Relaxed structures: KCaBiI6

Films of KCaBiI6 with (11-20) faces were cut to different thicknesses. Each has the bulk's composition, and bare surfaces. The in-plane lattice was held at the bulk's, and all atoms relaxed.

KCaBiI6 (P312), relaxed in HSE06:
{"group": "P312", "cell": {"a": 7.998, "c": 7.798}, "sites": [["Bi", "1f", "2/3", "1/3", 0.5], ["Ca", "1d", "1/3", "2/3", 0.5], ["I", "6l", 0.3679, 0.005, 0.7297], ["K", "1a", 0, 0, 0]]}

KCaBiI6 (P312), relaxed in PBEsol:
{"group": "P312", "cell": {"a": 7.894, "c": 7.512}, "sites": [["Bi", "1f", "2/3", "1/3", 0.5], ["Ca", "1d", "1/3", "2/3", 0.5], ["I", "6l", 0.3694, 0.0021, 0.7394], ["K", "1a", 0, 0, 0]]}

The (11-20) surface of KCaBiI6 (P312), 3.9 Å film, relaxed in HSE06:
9
Lattice="7.8041 0 0 0 13.8536 0 0 0 15.9321" pbc="T T F"
I 2.734 0.04 6.119
I 5.79 4.002 6.505
I 5.854 10.01 6.787
Ca 3.902 2.284 7.966
K 0 6.305 7.966
Bi 3.902 11.795 7.966
I 1.95 10.01 9.145
I 2.014 4.002 9.428
I 5.07 0.04 9.813

The (11-20) surface of KCaBiI6 (P312), 3.9 Å film, relaxed in PBEsol:
9
Lattice="7.512 0 0 0 13.6726 0 0 0 15.9321" pbc="T T F"
I 2.621 0.03 6.124
I 5.614 3.97 6.523
I 5.728 9.823 6.817
Ca 3.756 2.255 7.966
K 0 6.345 7.966
Bi 3.756 11.607 7.966
I 1.784 9.823 9.116
I 1.898 3.97 9.409
I 4.891 0.03 9.808

The (11-20) surface of KCaBiI6 (P312), 3.9 Å film, relaxed in r2SCAN:
9
Lattice="7.6492 0 0 0 13.8231 0 0 0 15.9321" pbc="T T F"
I 2.62 0.024 6.141
I 5.721 3.999 6.526
I 5.774 9.945 6.755
Ca 3.825 2.278 7.966
K 0 6.427 7.966
Bi 3.825 11.741 7.966
I 1.875 9.945 9.177
I 1.928 3.999 9.406
I 5.029 0.024 9.791

The (11-20) surface of KCaBiI6 (P312), 7.9 Å film, relaxed in HSE06:
18
Lattice="7.8041 0 0 0 13.8536 0 0 0 19.879" pbc="T T F"
I 5.754 9.616 6.246
I 5.826 4.314 6.642
I 6.126 13.757 7.004
Bi 4.32 11.564 7.869
K 7.128 7.016 8.225
Ca 4.526 2.265 8.311
I 2.285 0.137 8.523
I 2.099 9.386 8.761
I 2.19 4.287 9.44
I 5.615 11.214 10.439
I 5.705 2.459 11.118
I 5.519 7.063 11.356
Ca 3.278 9.192 11.568
K 0.676 0.089 11.654
Bi 3.485 4.637 12.01
I 1.678 6.83 12.875
I 1.978 11.241 13.237
I 2.05 2.689 13.633

The (11-20) surface of KCaBiI6 (P312), 7.9 Å film, relaxed in PBEsol:
18
Lattice="7.512 0 0 0 13.6726 0 0 0 19.879" pbc="T T F"
I 5.674 9.515 6.294
I 5.926 4.169 6.737
I 6.024 13.649 7.107
Bi 4.28 11.42 8.01
Ca 4.352 2.275 8.306
K 6.936 6.952 8.276
I 2.215 0.08 8.561
I 2.038 9.305 8.783
I 1.921 4.162 9.286
I 5.591 10.998 10.593
I 5.474 2.469 11.096
I 5.297 6.916 11.318
K 0.576 0.116 11.603
Ca 3.16 9.111 11.573
Bi 3.232 4.584 11.869
I 1.488 6.812 12.772
I 1.586 11.006 13.142
I 1.838 2.679 13.585

The (11-20) surface of KCaBiI6 (P312), 7.9 Å film, relaxed in r2SCAN:
18
Lattice="7.6492 0 0 0 13.8231 0 0 0 19.879" pbc="T T F"
I 5.64 9.562 6.274
I 5.678 4.312 6.59
I 5.991 13.767 6.949
Bi 4.26 11.541 7.932
K 7.122 6.949 8.147
Ca 4.375 2.277 8.271
I 2.201 0.096 8.655
I 2.001 9.415 8.849
I 2.021 4.285 9.385
I 5.628 11.197 10.494
I 5.648 2.504 11.03
I 5.448 7.007 11.224
Ca 3.274 9.189 11.608
K 0.527 0.038 11.732
Bi 3.389 4.63 11.947
I 1.659 6.855 12.93
I 1.971 11.223 13.289
I 2.009 2.651 13.605

The (11-20) surface of KCaBiI6 (P312), 11.8 Å film, relaxed in HSE06:
27
Lattice="7.8041 0 0 0 13.8536 0 0 0 23.8259" pbc="T T F"
I 5.578 4.231 6.221
I 5.314 9.504 6.419
I 5.73 13.744 6.839
K 7.331 6.729 7.74
Ca 4.167 2.352 8.024
Bi 4.072 11.58 8.062
I 2.106 0.139 8.883
I 2.266 4.526 9.295
I 2.069 9.52 9.426
I 5.743 11.309 10.441
I 5.803 2.597 10.626
I 5.772 6.887 10.903
K 0 0.066 11.913
Bi 3.902 4.657 11.913
Ca 3.902 9.138 11.913
I 2.032 6.887 12.923
I 2.001 2.597 13.2
I 2.061 11.309 13.385
I 5.735 9.52 14.399
I 5.538 4.526 14.531
I 5.698 0.139 14.943
Ca 3.637 2.352 15.802
Bi 3.733 11.58 15.764
K 0.473 6.729 16.086
I 2.074 13.744 16.986
I 2.49 9.504 17.407
I 2.226 4.231 17.605

The (11-20) surface of KCaBiI6 (P312), 11.8 Å film, relaxed in PBEsol:
27
Lattice="7.512 0 0 0 13.6726 0 0 0 23.8259" pbc="T T F"
I 5.174 4.21 6.25
I 4.88 9.375 6.418
I 5.419 13.607 6.9
K 6.93 6.697 7.683
Ca 3.844 2.333 8.063
Bi 3.79 11.446 8.171
I 1.788 0.132 8.868
I 1.99 4.444 9.397
I 1.834 9.387 9.538
I 5.59 2.53 10.55
I 5.562 11.118 10.484
I 5.615 6.792 10.877
K 0 0.041 11.913
Bi 3.756 4.576 11.913
Ca 3.756 8.986 11.913
I 1.897 6.792 12.949
I 1.922 2.53 13.276
I 1.95 11.118 13.342
I 5.678 9.387 14.288
I 5.522 4.444 14.429
I 5.724 0.132 14.958
Bi 3.722 11.446 15.655
Ca 3.668 2.333 15.763
K 0.582 6.697 16.142
I 2.093 13.607 16.926
I 2.632 9.375 17.408
I 2.338 4.21 17.576

The (11-20) surface of KCaBiI6 (P312), 11.8 Å film, relaxed in r2SCAN:
27
Lattice="7.6492 0 0 0 13.8231 0 0 0 23.8259" pbc="T T F"
I 5.454 4.296 6.309
I 5.203 9.432 6.474
I 5.557 13.725 6.793
K 7.355 6.779 7.733
Ca 4.021 2.358 8.028
Bi 3.942 11.544 8.078
I 1.967 0.127 8.912
I 2.091 4.483 9.343
I 1.93 9.465 9.458
I 5.621 11.317 10.473
I 5.696 2.555 10.597
I 5.666 6.874 10.818
K 0 0.049 11.913
Bi 3.825 4.641 11.913
Ca 3.825 9.099 11.913
I 1.983 6.874 13.008
I 1.953 2.555 13.229
I 2.028 11.317 13.353
I 5.719 9.465 14.368
I 5.558 4.483 14.482
I 5.682 0.127 14.914
Bi 3.707 11.544 15.748
Ca 3.628 2.358 15.798
K 0.294 6.779 16.093
I 2.092 13.725 17.033
I 2.446 9.432 17.352
I 2.196 4.296 17.517

The (11-20) surface of KCaBiI6 (P312), 15.8 Å film, relaxed in HSE06:
36
Lattice="7.8041 0 0 0 13.8536 0 0 0 27.7728" pbc="T T F"
I 5.461 4.329 6.339
I 5.44 9.536 6.33
I 5.737 13.782 6.82
K 7.352 6.777 7.804
Bi 4.099 11.557 7.945
Ca 4.119 2.34 8.062
I 2.02 0.093 8.609
I 2.035 9.451 9.218
I 2.085 4.359 9.466
I 5.661 11.319 10.389
I 5.649 2.489 10.728
I 5.593 6.886 10.864
K 0.296 0.129 11.687
Ca 3.697 9.176 11.816
Bi 3.796 4.638 11.99
I 1.997 6.878 13.078
I 2.135 11.433 13.287
I 2.096 2.585 13.529
I 5.708 9.512 14.244
I 5.669 4.506 14.485
I 5.807 13.804 14.695
Bi 4.008 11.565 15.782
Ca 4.107 2.249 15.957
K 7.508 7.056 16.086
I 2.211 13.813 16.908
I 2.155 9.416 17.045
I 2.144 4.393 17.383
I 5.72 11.286 18.307
I 5.769 2.524 18.555
I 5.784 7.02 19.164
Ca 3.685 9.267 19.71
Bi 3.705 4.63 19.827
K 0.452 13.704 19.969
I 2.067 6.855 20.953
I 2.364 2.609 21.443
I 2.343 11.256 21.434

The (11-20) surface of KCaBiI6 (P312), 15.8 Å film, relaxed in PBEsol:
36
Lattice="7.512 0 0 0 13.6726 0 0 0 27.7728" pbc="T T F"
I 5.082 9.408 6.389
I 5.231 4.31 6.466
I 5.5 13.658 6.942
K 7.062 6.792 7.844
Ca 3.851 2.337 8.126
Bi 3.883 11.44 8.109
I 1.769 0.085 8.602
I 1.825 9.37 9.37
I 1.82 4.279 9.534
I 5.506 11.137 10.528
I 5.369 2.381 10.756
I 5.416 6.773 10.903
K 0.275 0.081 11.707
Ca 3.561 9.031 11.876
Bi 3.592 4.556 12.015
I 1.836 6.808 13.128
I 1.996 11.237 13.338
I 1.892 2.535 13.572
I 5.62 9.371 14.201
I 5.516 4.4 14.435
I 5.676 13.645 14.644
Bi 3.92 11.392 15.758
Ca 3.951 2.194 15.897
K 7.237 6.917 16.066
I 2.096 13.609 16.87
I 2.143 9.217 17.017
I 2.006 4.301 17.245
I 5.692 11.115 18.239
I 5.687 2.534 18.403
I 5.743 6.921 19.17
Ca 3.661 9.174 19.647
Bi 3.629 4.604 19.664
K 0.45 13.628 19.929
I 2.012 6.821 20.831
I 2.281 11.146 21.306
I 2.43 2.572 21.383

The (11-20) surface of KCaBiI6 (P312), 15.8 Å film, relaxed in r2SCAN:
36
Lattice="7.6492 0 0 0 13.8231 0 0 0 27.7728" pbc="T T F"
I 5.355 4.374 6.424
I 5.302 9.477 6.37
I 5.587 13.779 6.793
K 7.329 6.82 7.803
Bi 3.988 11.54 7.984
Ca 3.966 2.348 8.062
I 1.881 0.08 8.632
I 1.903 9.448 9.282
I 1.906 4.333 9.476
I 5.574 11.321 10.438
I 5.493 2.426 10.724
I 5.472 6.854 10.802
K 0.245 0.089 11.716
Ca 3.634 9.151 11.838
Bi 3.678 4.617 11.98
I 1.896 6.882 13.095
I 2.068 11.404 13.315
I 1.973 2.556 13.541
I 5.676 9.467 14.232
I 5.581 4.492 14.457
I 5.753 13.793 14.678
Bi 3.971 11.528 15.793
Ca 4.015 2.239 15.934
K 7.404 7.001 16.057
I 2.156 9.338 17.049
I 2.177 13.766 16.971
I 2.075 4.409 17.335
I 5.744 11.244 18.297
I 5.746 2.536 18.49
I 5.768 6.991 19.141
Ca 3.683 9.26 19.71
Bi 3.661 4.629 19.789
K 0.32 13.732 19.969
I 2.062 6.867 20.979
I 2.294 11.286 21.349
I 2.347 2.565 21.402
